Orthorhombic Ti2Ni5Pd from first principles

This crystal was derived from NbPd3 (I4/mmm) by replacing Nb by Ti, then replacing 83.3% of the Pd by Ni in an ordered pattern.

Method
Our DFT code relaxed the cell in r2SCAN, with our DFT code's soft PAW datasets, plane waves to 500 eV, Gaussian smearing of 0.1 eV. A copy was also relaxed with PBEsol (our DFT code).

Computing times, on virtual CPUs of a shared AMD EPYC server
Method | k-points | One run
r2SCAN (our DFT code) | 9×9×7 | 2.5 min on 1 CPU
PBEsol (our DFT code) | 9×9×7 | 86 s on 1 CPU
LAK (VASP) | 9×9×7 | not given
RPA@r2SCAN (VASP) | n/a | not given
One run is the wall time to compute the 8-atom cell from scratch, at fixed geometry with those k-points, plus any analysis of its bands, orbitals and charges, which differs between methods. The RPA's time for a cell covers about twenty starts of its program, on the primitive cell and several k-meshes, which count as one run.

The properties listed below are for a state with no moment on Ni. The density of states is a broadened average over interpolated bands, and can be 20% or more from the value at the Fermi level itself.

Structure
The crystal is orthorhombic (C222). Its primitive cell in extended XYZ format, in Å:
8
Lattice="-1.8121 1.8121 -3.6728 1.8121 -1.8121 -3.6728 -3.6294 -3.6294 0" pbc="T T T"
Ti -0.04 -0.04 0
Ti -1.775 -1.775 -3.673
Ni -0.035 -0.035 -3.673
Ni -1.78 -1.78 0
Ni -1.816 -3.628 -1.836
Ni -1.813 -0.001 -1.836
Ni -0.001 -1.813 -1.836
Pd -3.628 -1.816 -1.836

Properties
Property | Method and value
Formation energy (eV/atom) | r2SCAN gives −0.409, PBEsol gives −0.455
Volume per atom (Å³) | r2SCAN gives 12.08, PBEsol gives 11.92
Bulk modulus (GPa) | PBEsol gives 210
Density of states within 0.4 eV of E_F (states/eV per atom) | r2SCAN gives 0.89, PBEsol gives 0.95

It has no band gap in r2SCAN, and the states at the Fermi level are mainly Ni d. The force field EAM disagrees on the bulk modulus, giving 127 GPa.

Stability
At 0 K, r2SCAN finds no imaginary vibration at the zone centre. Its r2SCAN energy of mixing from TiPd3 and TiNi3 in the I4/mmm structure is +32 meV/atom. The RPA's numerical error is about 5 meV per atom in a crystal with a clear gap and 15 in one without, or at times three times that, so it doesn't resolve smaller differences. Its formation energies count from magnetic elements whose own energies can be 0.1 to 0.2 eV per atom off. In RPA@r2SCAN (VASP), at the r2SCAN geometry, this crystal's formation energy from the elements is −0.390 eV/atom, and its energy of mixing from TiPd3 and TiNi3 in the I4/mmm structure is 38.1 meV/atom.